Relaxed structures: MnFePtNi9

Shear strain was applied to MnFePtNi9 between [110] and [001]. The strain is the decrease of the right angle between them, in hundredths of a radian. Only the atoms relaxed in the strained cells.

MnFePtNi9 (P4mm), +1.2% shear strain between [110] and [001], spin-polarized, relaxed in PBE (VASP):
{"group": "Cm", "cell": {"a": 5.081, "b": 5.081, "c": 10.775, "beta": 90.69}, "sites": [["Fe", "2a", 0.0001, 0, 0.664], ["Mn", "2a", 0.4999, 0.5, 0.3373], ["Ni", "2a", 0, 0.5, 0.9986], ["Ni", "2a", 0.0003, 0.5, 0.6639], ["Ni", "2a", 0.4997, 0, 0.3377], ["Ni", "4b", 0.2497, 0.2501, 0.5035], ["Ni", "4b", 0.2498, 0.2503, 0.1723], ["Ni", "4b", 0.2505, 0.2496, 0.8242], ["Pt", "2a", 0, 0, 0.9986]]}

MnFePtNi9 (P4mm), +2.4% shear strain between [110] and [001], spin-polarized, relaxed in PBE (VASP):
{"group": "Cm", "cell": {"a": 5.081, "b": 5.081, "c": 10.775, "beta": 91.38}, "sites": [["Fe", "2a", 0.0003, 0, 0.664], ["Mn", "2a", 0.4997, 0.5, 0.3373], ["Ni", "2a", 0, 0.5, 0.9986], ["Ni", "2a", 0.0006, 0.5, 0.6639], ["Ni", "2a", 0.4993, 0, 0.3377], ["Ni", "4b", 0.2495, 0.2502, 0.5035], ["Ni", "4b", 0.2495, 0.2507, 0.1723], ["Ni", "4b", 0.2511, 0.2491, 0.8241], ["Pt", "2a", 0, 0, 0.9986]]}

MnFePtNi9 (P4mm), +3.6% shear strain between [110] and [001], spin-polarized, relaxed in PBE (VASP):
{"group": "Cm", "cell": {"a": 5.082, "b": 5.081, "c": 10.776, "beta": 92.06}, "sites": [["Fe", "2a", 0.4994, 0.5, 0.336], ["Mn", "2a", 0.0006, 0, 0.6627], ["Ni", "2a", 0.0012, 0.5, 0.6623], ["Ni", "2a", 0.499, 0, 0.3361], ["Ni", "2a", 0.4999, 0, 0.0014], ["Ni", "4b", 0.2482, 0.2513, 0.1759], ["Ni", "4b", 0.2509, 0.2497, 0.4965], ["Ni", "4b", 0.2509, 0.2489, 0.8277], ["Pt", "2a", 0.4999, 0.5, 0.0014]]}
